Relaxed structures: YNi2B2C

Biaxial strain was applied to YNi2B2C in the (001) plane. Positive strain is tensile. Indices refer to the conventional cell of the ordered crystal (I4/mmm). The atoms and the rest of the lattice relaxed, so that the only stress is the imposed one.

YNi2B2C (I4/mmm), relaxed in vdW-DF-cx (SIESTA):
{"group": "I4/mmm", "cell": {"a": 3.506, "c": 10.411}, "sites": [["B", "4e", 0, 0, 0.1451], ["C", "2a", 0, 0, 0], ["Ni", "4d", 0, 0.5, 0.25], ["Y", "2b", 0, 0, 0.5]]}

YNi2B2C (I4/mmm), -2% biaxial strain in the (001) plane, relaxed in PBE (VASP):
{"group": "I4/mmm", "cell": {"a": 3.473, "c": 10.612}, "sites": [["B", "4e", 0, 0, 0.1409], ["C", "2a", 0, 0, 0], ["Ni", "4d", 0, 0.5, 0.25], ["Y", "2b", 0, 0, 0.5]]}

YNi2B2C (I4/mmm), -2% biaxial strain in the (001) plane, relaxed in vdW-DF-cx (SIESTA):
{"group": "I4/mmm", "cell": {"a": 3.436, "c": 10.6}, "sites": [["B", "4e", 0, 0, 0.1424], ["C", "2a", 0, 0, 0], ["Ni", "4d", 0, 0.5, 0.25], ["Y", "2b", 0, 0, 0.5]]}

YNi2B2C (I4/mmm), -1% biaxial strain in the (001) plane, relaxed in PBE (VASP):
{"group": "I4/mmm", "cell": {"a": 3.509, "c": 10.518}, "sites": [["B", "4e", 0, 0, 0.1421], ["C", "2a", 0, 0, 0], ["Ni", "4d", 0, 0.5, 0.25], ["Y", "2b", 0, 0, 0.5]]}

YNi2B2C (I4/mmm), -1% biaxial strain in the (001) plane, relaxed in vdW-DF-cx (SIESTA):
{"group": "I4/mmm", "cell": {"a": 3.471, "c": 10.51}, "sites": [["B", "4e", 0, 0, 0.1437], ["C", "2a", 0, 0, 0], ["Ni", "4d", 0, 0.5, 0.25], ["Y", "2b", 0, 0, 0.5]]}

YNi2B2C (I4/mmm), +1% biaxial strain in the (001) plane, relaxed in PBE (VASP):
{"group": "I4/mmm", "cell": {"a": 3.58, "c": 10.3}, "sites": [["B", "4e", 0, 0, 0.1451], ["C", "2a", 0, 0, 0], ["Ni", "4d", 0, 0.5, 0.25], ["Y", "2b", 0, 0, 0.5]]}

YNi2B2C (I4/mmm), +1% biaxial strain in the (001) plane, relaxed in vdW-DF-cx (SIESTA):
{"group": "I4/mmm", "cell": {"a": 3.541, "c": 10.307}, "sites": [["B", "4e", 0, 0, 0.1466], ["C", "2a", 0, 0, 0], ["Ni", "4d", 0, 0.5, 0.25], ["Y", "2b", 0, 0, 0.5]]}

YNi2B2C (I4/mmm), +2% biaxial strain in the (001) plane, relaxed in PBE (VASP):
{"group": "I4/mmm", "cell": {"a": 3.615, "c": 10.175}, "sites": [["B", "4e", 0, 0, 0.1468], ["C", "2a", 0, 0, 0], ["Ni", "4d", 0, 0.5, 0.25], ["Y", "2b", 0, 0, 0.5]]}

YNi2B2C (I4/mmm), +2% biaxial strain in the (001) plane, relaxed in vdW-DF-cx (SIESTA):
{"group": "I4/mmm", "cell": {"a": 3.576, "c": 10.179}, "sites": [["B", "4e", 0, 0, 0.1484], ["C", "2a", 0, 0, 0], ["Ni", "4d", 0, 0.5, 0.25], ["Y", "2b", 0, 0, 0.5]]}

YNi2B2C (I4/mmm), +2% biaxial strain in the (001) plane, other dimensions held, relaxed in PBE (VASP):
{"group": "I4/mmm", "cell": {"a": 3.615, "c": 10.409}, "sites": [["B", "4e", 0, 0, 0.1443], ["C", "2a", 0, 0, 0], ["Ni", "4d", 0, 0.5, 0.25], ["Y", "2b", 0, 0, 0.5]]}

YNi2B2C (I4/mmm), +2% biaxial strain in the (001) plane, other dimensions held, relaxed in vdW-DF-cx (SIESTA):
{"group": "I4/mmm", "cell": {"a": 3.576, "c": 10.411}, "sites": [["B", "4e", 0, 0, 0.146], ["C", "2a", 0, 0, 0], ["Ni", "4d", 0, 0.5, 0.25], ["Y", "2b", 0, 0, 0.5]]}
